Relaxed structures: Mn3Ga

Films of Mn3Ga with (110) faces were cut to different thicknesses. Each has the bulk's composition, and bare surfaces. The in-plane lattice was held at the bulk's, and all atoms relaxed.

The (110) surface of Mn3Ga (Fm-3m), 4.0 Å film, spin-polarized, not the ground state, relaxed in PBEsol (VASP) (doubtful):
8
Lattice="3.9949 0 0 0 5.6497 0 0 0 14.9978" pbc="T T F"
Ga 1.997 2.825 6.076
Mn 0 1.358 6.574
Mn 0 4.292 6.574
Mn 1.997 0 6.734
Mn 0 2.825 8.264
Mn 1.997 1.467 8.424
Mn 1.997 4.182 8.424
Ga 0 0 8.922
